Relaxed structures: Sc3RuPt2

In Sc3RuPt2, a fraction x of the Ru atoms was replaced by Ir. Every composition used one cell of 12 atoms with 2 of these sites, and the atoms and the lattice relaxed.

Sc3RuPt2 (C2/m), relaxed in r2SCAN:
{"group": "C2/m", "cell": {"a": 8.128, "b": 4.493, "c": 5.629, "beta": 93.2}, "sites": [["Pt", "4i", 0.1695, 0.5, 0.8285], ["Ru", "2c", 0, 0, 0.5], ["Sc", "2a", 0, 0, 0], ["Sc", "4i", 0.1649, 0.5, 0.3377]]}

Sc3RuPt2 (C2/m), relaxed in PBEsol:
{"group": "C2/m", "cell": {"a": 8.062, "b": 4.461, "c": 5.587, "beta": 93.14}, "sites": [["Pt", "4i", 0.1693, 0.5, 0.8297], ["Ru", "2c", 0, 0, 0.5], ["Sc", "2a", 0, 0, 0], ["Sc", "4i", 0.1649, 0.5, 0.3381]]}

Sc3RuPt2 (C2/m), relaxed in HSE06:
{"group": "C2/m", "cell": {"a": 8.186, "b": 4.454, "c": 5.625, "beta": 94.39}, "sites": [["Pt", "4i", 0.1704, 0.5, 0.8301], ["Ru", "2c", 0, 0, 0.5], ["Sc", "2a", 0, 0, 0], ["Sc", "4i", 0.1643, 0.5, 0.3386]]}

Sc3RuPt2 (C2/m), relaxed in HISS:
{"group": "C2/m", "cell": {"a": 8.187, "b": 4.441, "c": 5.614, "beta": 94.64}, "sites": [["Pt", "4i", 0.1709, 0.5, 0.8301], ["Ru", "2c", 0, 0, 0.5], ["Sc", "2a", 0, 0, 0], ["Sc", "4i", 0.1642, 0.5, 0.3381]]}

Sc6IrRuPt4 (C2/m), relaxed in PBEsol:
{"group": "C2/m", "cell": {"a": 13.652, "b": 4.547, "c": 7.948, "beta": 124.89}, "sites": [["Ir", "2a", 0, 0, 0], ["Pt", "4i", 0.1639, 0.5, 0.9939], ["Pt", "4i", 0.1659, 0, 0.5014], ["Ru", "2d", 0, 0.5, 0.5], ["Sc", "4i", 0.0811, 0, 0.7472], ["Sc", "4i", 0.0815, 0.5, 0.2484], ["Sc", "4i", 0.25, 0.5, 0.7506]]}

Sc6IrRuPt4 (C2/m), relaxed in HSE06:
{"group": "C2/m", "cell": {"a": 13.509, "b": 4.497, "c": 8.148, "beta": 123.57}, "sites": [["Ir", "2d", 0, 0.5, 0.5], ["Pt", "4i", 0.1625, 0, 0.4894], ["Pt", "4i", 0.1663, 0.5, 0.9989], ["Ru", "2a", 0, 0, 0], ["Sc", "4i", 0.0811, 0.5, 0.2466], ["Sc", "4i", 0.0814, 0, 0.7461], ["Sc", "4i", 0.2495, 0.5, 0.7481]]}

Sc6IrRuPt4 (C2/m), relaxed in HISS:
{"group": "C2/m", "cell": {"a": 13.384, "b": 4.455, "c": 8.197, "beta": 123.0}, "sites": [["Ir", "2a", 0, 0, 0], ["Pt", "4i", 0.1618, 0.5, 0.9879], ["Pt", "4i", 0.166, 0, 0.4969], ["Ru", "2d", 0, 0.5, 0.5], ["Sc", "4i", 0.081, 0, 0.7454], ["Sc", "4i", 0.0819, 0.5, 0.2467], ["Sc", "4i", 0.2499, 0, 0.2493]]}

Sc3IrPt2 (C2/m), relaxed in r2SCAN:
{"group": "C2/m", "cell": {"a": 7.983, "b": 4.614, "c": 5.651, "beta": 90.07}, "sites": [["Ir", "2c", 0, 0, 0.5], ["Pt", "4i", 0.1666, 0.5, 0.1695], ["Sc", "2a", 0, 0, 0], ["Sc", "4i", 0.1667, 0.5, 0.6632]]}

Sc3IrPt2 (C2/m), relaxed in PBEsol:
{"group": "C2/m", "cell": {"a": 7.927, "b": 4.58, "c": 5.61, "beta": 90.05}, "sites": [["Ir", "2c", 0, 0, 0.5], ["Pt", "4i", 0.1666, 0.5, 0.1688], ["Sc", "2a", 0, 0, 0], ["Sc", "4i", 0.1667, 0.5, 0.6631]]}
